Relaxed structures: ZrIr3

In ZrIr3, every Ir atom was replaced by Al, Co or Pt. Each began in the structure of ZrIr3, and the atoms and the lattice relaxed within its symmetry.

ZrCo3 (Pm-3m), spin-polarized, relaxed in r2SCAN (VASP):
{"group": "Pm-3m", "cell": {"a": 3.723}, "sites": [["Co", "3c", 0, 0.5, 0.5], ["Zr", "1a", 0, 0, 0]]}

ZrCo3 (Pm-3m), held on the lattice of ZrIr3, spin-polarized, relaxed in PBEsol (VASP):
{"group": "Pm-3m", "cell": {"a": 3.935}, "sites": [["Co", "3c", 0, 0.5, 0.5], ["Zr", "1a", 0, 0, 0]]}

ZrCo3 (Pm-3m), held on the lattice of ZrIr3, spin-polarized, relaxed in AM05 (Quantum ESPRESSO):
{"group": "Pm-3m", "cell": {"a": 3.926}, "sites": [["Co", "3c", 0, 0.5, 0.5], ["Zr", "1a", 0, 0, 0]]}

ZrCo3 (Pm-3m), held on the lattice of ZrIr3, spin-polarized, relaxed in r2SCAN (VASP):
{"group": "Pm-3m", "cell": {"a": 3.96}, "sites": [["Co", "3c", 0, 0.5, 0.5], ["Zr", "1a", 0, 0, 0]]}
